Relaxed structures: Pd3Pt

One point defect at a time was put into Pd3Pt: Pt vacancy; Pd vacancy. The perfect cell has 32 atoms. Its lattice was held, and the atoms relaxed.

A neutral Pt vacancy in Pd3Pt (Pm-3m), 32-atom cell, relaxed in PBE (VASP):
{"group": "Pm-3m", "cell": {"a": 7.885}, "sites": [["Pd", "12i", 0, 0.2465, 0.2465], ["Pd", "12j", 0.2488, 0.2488, 0.5], ["Pt", "1b", 0.5, 0.5, 0.5], ["Pt", "3c", 0, 0.5, 0.5], ["Pt", "3d", 0, 0, 0.5]]}

A neutral Pd vacancy in Pd3Pt (Pm-3m), 32-atom cell, relaxed in PBE (VASP):
{"group": "P4/mmm", "cell": {"a": 7.885, "c": 7.885}, "sites": [["Pd", "1b", 0, 0, 0.5], ["Pd", "1c", 0.5, 0.5, 0], ["Pd", "1d", 0.5, 0.5, 0.5], ["Pd", "2e", 0, 0.5, 0.5], ["Pd", "2f", 0, 0.5, 0], ["Pd", "8s", 0, 0.2448, 0.2424], ["Pd", "8t", 0.2484, 0.5, 0.25], ["Pt", "4j", 0.2485, 0.2485, 0], ["Pt", "4k", 0.247, 0.247, 0.5]]}
